Relaxed structures: CoPtNi

One point defect at a time was put into CoPtNi: Ni-on-Co antisite; Pt-on-Co antisite; Pt-on-Ni antisite. The perfect cell has 27 atoms. Its lattice was held, and the atoms relaxed.

CoPtNi (I4mm), spin-polarized, relaxed in PBEsol (VASP):
{"group": "I4mm", "cell": {"a": 2.623, "c": 10.569}, "sites": [["Co", "2a", 0, 0, 0.0075], ["Ni", "2a", 0, 0, 0.6575], ["Pt", "2a", 0, 0, 0.3351]]}

A neutral Ni-on-Co antisite in CoPtNi (I4mm), 27-atom cell, spin-polarized, relaxed in PBEsol (VASP):
{"group": "I4mm", "cell": {"a": 7.868, "c": 10.569}, "sites": [["Co", "8c", 0.1644, 0.1644, 0.5065], ["Co", "8d", 0, 0.339, 0.0081], ["Ni", "2a", 0, 0, 0.0089], ["Ni", "2a", 0, 0, 0.6596], ["Ni", "8c", 0.1692, 0.1692, 0.1566], ["Ni", "8d", 0, 0.3307, 0.6583], ["Pt", "2a", 0, 0, 0.3307], ["Pt", "8c", 0.1667, 0.1667, 0.8371], ["Pt", "8d", 0, 0.3332, 0.3337]]}

A neutral Pt-on-Co antisite in CoPtNi (I4mm), 27-atom cell, spin-polarized, relaxed in PBEsol (VASP):
{"group": "I4mm", "cell": {"a": 7.868, "c": 10.569}, "sites": [["Co", "8c", 0.1624, 0.1624, 0.5045], ["Co", "8d", 0, 0.3401, 0.0084], ["Ni", "2a", 0, 0, 0.6584], ["Ni", "8c", 0.1782, 0.1782, 0.1598], ["Ni", "8d", 0, 0.33, 0.6574], ["Pt", "2a", 0, 0, 0.019], ["Pt", "2a", 0, 0, 0.326], ["Pt", "8c", 0.1673, 0.1673, 0.8354], ["Pt", "8d", 0, 0.3337, 0.3336]]}

A neutral Pt-on-Ni antisite in CoPtNi (I4mm), 27-atom cell, spin-polarized, relaxed in PBEsol (VASP):
{"group": "I4mm", "cell": {"a": 7.868, "c": 10.569}, "sites": [["Co", "2a", 0, 0, 0.0087], ["Co", "8c", 0.1745, 0.1745, 0.505], ["Co", "8d", 0, 0.3319, 0.008], ["Ni", "8c", 0.1649, 0.1649, 0.1592], ["Ni", "8d", 0, 0.3356, 0.6571], ["Pt", "2a", 0, 0, 0.3384], ["Pt", "2a", 0, 0, 0.6503], ["Pt", "8c", 0.1672, 0.1672, 0.8364], ["Pt", "8d", 0, 0.3337, 0.3351]]}
